Trigonal Sn3Si8Ge from first principles

This crystal was modelled from SnGe3 (P3m1; itself made from Ge by substitution) by replacing 88.9% of the Ge by Si in an ordered pattern.

We optimised the atoms and lattice with plane-wave PBEsol in GPAW, keeping the symmetry. For comparison we relaxed it with the machine-learned potential PET-OMat-S.

Computing times, on virtual CPUs of a shared server
Method | k-points | One run
PBEsol (GPAW) | 5×5×5 | 3.1 min on 2 CPUs
PET-OMat-S | n/a | under 1 s on 1 CPU
One run is the wall time to compute the 12-atom cell from scratch, at fixed geometry with those k-points, plus any analysis of its bands, orbitals and charges, which differs between methods.

Trigonal, P31m (No. 157), with a = 6.982 Å, c = 6.694 Å
Si 2b (1/3, 2/3, 0.085), 1a (0, 0, 0.076), 3c (0, 0.3395, 0.547), 2b (1/3, 2/3, 0.438)
Ge 1a (0, 0, 0.437)
Sn 3c (0, 0.3354, 0.934)

Method | Formation energy (eV/atom) | Volume per atom (Å³) | Bulk modulus (GPa)
PBEsol | 0.135 | 23.55 | n/a
PET-OMat-S | 0.143 | 24.25 | 64

It has no band gap in PBEsol. The tight-binding model GFN1-xTB has no result, as it failed a test of convergence.

At 0 K, PET-OMat-S finds no imaginary vibration in a supercell of 24 atoms. In PBEsol it is unstable against its elements.